Relaxed structures: Sc2Ni2SnTe

One point defect at a time was put into Sc2Ni2SnTe: Sc vacancy (site 1 of 2); Sn-on-Te antisite; H interstitial. The perfect cell has 24 atoms. Its lattice was held, and the atoms relaxed.

A neutral Sc vacancy (site 1 of 2) in Sc2Ni2SnTe (R3m), 24-atom cell, relaxed in PBEsol (VASP):
{"group": "R3m", "cell": {"a": 8.562, "c": 20.965}, "sites": [["Ni", "3a", 0, 0, 0.1226], ["Ni", "3a", 0, 0, 0.6251], ["Ni", "9b", 0.0004, 0.5002, 0.6251], ["Ni", "9b", 0.167, 0.3341, 0.4589], ["Sc", "3a", 0, 0, 0.7476], ["Sc", "9b", 0.001, 0.5005, 0.2525], ["Sc", "9b", 0.1668, 0.3337, 0.0803], ["Sn", "3a", 0, 0, 0.9992], ["Sn", "9b", 0.0058, 0.5029, 0.9982], ["Te", "3a", 0, 0, 0.5009], ["Te", "9b", 0.1697, 0.3393, 0.8355]]}

A neutral Sn-on-Te antisite in Sc2Ni2SnTe (R3m), 24-atom cell, relaxed in PBEsol (VASP):
{"group": "R3m", "cell": {"a": 8.562, "c": 20.965}, "sites": [["Ni", "3a", 0, 0, 0.1258], ["Ni", "3a", 0, 0, 0.626], ["Ni", "9b", 0.1674, 0.3348, 0.4577], ["Ni", "9b", 0.1681, 0.3363, 0.9586], ["Sc", "3a", 0, 0, 0.2467], ["Sc", "3a", 0, 0, 0.7526], ["Sc", "9b", 0.0042, 0.5021, 0.7517], ["Sc", "9b", 0.1684, 0.3368, 0.5812], ["Sn", "3a", 0, 0, 0.0001], ["Sn", "3a", 0, 0, 0.4996], ["Sn", "9b", 0.1667, 0.3335, 0.8331], ["Te", "9b", 0.0012, 0.5006, 0.0007]]}

A neutral H interstitial in Sc2Ni2SnTe (R3m), 24-atom cell, relaxed in PBEsol (VASP):
25
Lattice="0 4.9435 6.9884 -4.2812 2.4717 -6.9884 -4.2812 -2.4717 6.9884" pbc="T T T"
Ni -4.248 2.505 -4.38
Te -6.394 1.263 -3.509
Sc -4.246 2.481 -1.712
Ni -6.374 1.251 -0.935
Ni -2.109 1.268 -0.915
Ni -4.266 4.977 -0.898
Sn -4.246 0.022 -0.041
Sc -2.119 1.264 1.634
Sc -6.368 1.247 1.658
Sc -4.248 4.967 1.676
Ni -4.249 0.024 2.604
Ni -6.397 3.727 2.608
Ni -2.116 3.736 2.608
Te -6.391 -1.207 3.488
Te -8.539 2.501 3.499
Te -4.254 2.495 3.488
Sc -4.272 0.038 5.249
Sc -6.375 3.737 5.277
Sc -2.142 3.751 5.269
Ni -4.256 2.493 6.074
Sn -6.401 1.267 6.946
Sn -4.222 -2.363 6.955
Sn -2.168 1.194 6.955
H -1.087 3.142 6.976
Sc -4.258 2.503 8.623
